Crystal record: LaCe2Ir9 (R3m)

This crystal was built from LaIr3 (R-3m) by replacing 66.7% of the La by Ce in an ordered pattern.

Structure relaxed by r2SCAN in the program VASP. Relaxed separately: PBEsol (GPAW), the machine-learned potential PET-OMat-S and LDA (VASP).

Computing times, on virtual CPUs of a shared Intel Xeon server
Method | k-points | One run
r2SCAN (VASP) | 7×7×7 | not given
PBEsol (GPAW) | 7×7×7 | 9.7 min on 8 CPUs
LDA (VASP) | 7×7×7 | not given
SCAN (VASP) | 7×7×7 | not given
PET-OMat-S | n/a | under 1 s on 1 CPU
One run is the wall time to compute the 12-atom cell from scratch, at fixed geometry with those k-points, plus any analysis of its bands, orbitals and charges, which differs between methods.

The density of states is a broadened average over interpolated bands, and can be 20% or more from the value at the Fermi level itself. A review of the runs doubts the density of states, as the average over energy may be far from the value at the Fermi level itself, and can even change the other way.

The crystal is trigonal (R3m). Its primitive cell in extended XYZ format, in Å:
12
Lattice="2.6587 4.605 0 -2.6587 4.605 0 0 -3.07 8.8688" pbc="T T T"
Ce 0 0 3.661
Ce 0 6.14 8.837
La 0 6.14 5.143
Ir 1.325 2.305 2.169
Ir -1.325 2.305 2.169
Ir 0 4.6 2.169
Ir -1.326 3.835 6.723
Ir 1.326 3.835 6.723
Ir 0 1.539 6.723
Ir 0 0 8.864
Ir 0 6.14 0.024
Ir 0 3.07 4.443

At 0 K, PET-OMat-S finds a vibration that is very soft or unstable. Its r2SCAN energy of mixing from LaIr3 and CeIr3 in the R-3m structure is +7 meV/atom.

Formation energy (eV/atom): r2SCAN gives −0.640, PBEsol gives −0.508, PET-OMat-S gives −0.577, LDA gives −0.519
Volume per atom (Å³): r2SCAN gives 18.10, PBEsol gives 17.67, PET-OMat-S gives 18.32, LDA gives 17.51
Bulk modulus (GPa): PET-OMat-S gives 193
Density of states within 0.4 eV of E_F (states/eV per atom): r2SCAN gives 1.18, PBEsol gives 1.33, LDA gives 1.29

It has no band gap in r2SCAN, and the states at the Fermi level are mainly Ir d and Ce f.